Computed properties of Ti2Rh2MgZn (C2/m)

This crystal was derived from TiRhZn (Cmcm) by replacing 50% of the Zn by Cu in an ordered pattern, then replacing Cu by Mg.

VASP relaxed the cell in r2SCAN, with PBE PAW potentials (Mg, Ti_sv, Zn, Rh_pv), a 500 eV cutoff, Gaussian smearing of 0.1 eV. A copy was also relaxed with PBEsol (GPAW) and the machine-learned potential MACE-MPA-0.

Computing times, on virtual CPUs of a shared Intel Xeon server
Method | k-points | One run
r2SCAN (VASP) | 11×11×8 | not given
PBEsol (GPAW) | 11×11×8 | 4.2 min on 8 CPUs
SCAN+rVV10 (VASP) | 11×11×8 | not given
MACE-MPA-0 | n/a | under 1 s on 1 CPU
One run is the wall time to compute the 6-atom cell from scratch, at fixed geometry with those k-points, plus any analysis of its bands, orbitals and charges, which differs between methods.

Optical values are for the mean permittivity over polarisations, from direct transitions, broadened by 0.1 eV or more, and lack excitons, local fields and phonons. They have a k-mesh of their own (18×18×14), which can leave them a few per cent off. Free electrons have Gaussian fillings of 0.2 eV here, and an assumed damping of 0.1 eV. In tests on known metals, the reflectance of orange or red light was typically 5 points off, but up to 30 in coloured ones such as copper and gold. In tests on known crystals, the index and extinction at 193 nm were typically 0.1 off, and at times 0.6. The density of states is a broadened average over interpolated bands, and can be 20% or more from the value at the Fermi level itself.

The crystal is monoclinic (C2/m). Its primitive cell in extended XYZ format, in Å:
6
Lattice="2.1174 -4.248 -0.0514 2.1174 4.248 0.0514 0 0.0638 5.1707" pbc="T T T"
Ti 2.117 -1.75 1.309
Ti 2.117 1.814 3.861
Mg 0 0 0
Zn 0 0.032 2.585
Rh 2.117 0.966 1.338
Rh 2.117 -0.902 3.833

Property | r2SCAN | PBEsol | MACE-MPA-0
Formation energy (eV/atom) | −0.553 | −0.492 | −0.525
Volume per atom (Å³) | 15.50 | 15.25 | 15.56
Reflectance at 589 nm (%) | 52.0 | 51.9 | n/a
Refractive index at 589 nm | 3.32 | 3.12 | n/a
Extinction coefficient at 193 nm | 2.04 | 2.00 | n/a
Bulk modulus (GPa) | n/a | n/a | 135
Density of states at E_F (states/eV per atom) | 0.66 | 0.72 | n/a

It has no band gap in r2SCAN, and the states at the Fermi level are mainly Ti d and Rh d.

At 0 K, MACE-MPA-0 finds it unstable, with imaginary vibration in a supercell of 48 atoms (down to 65i cm⁻¹).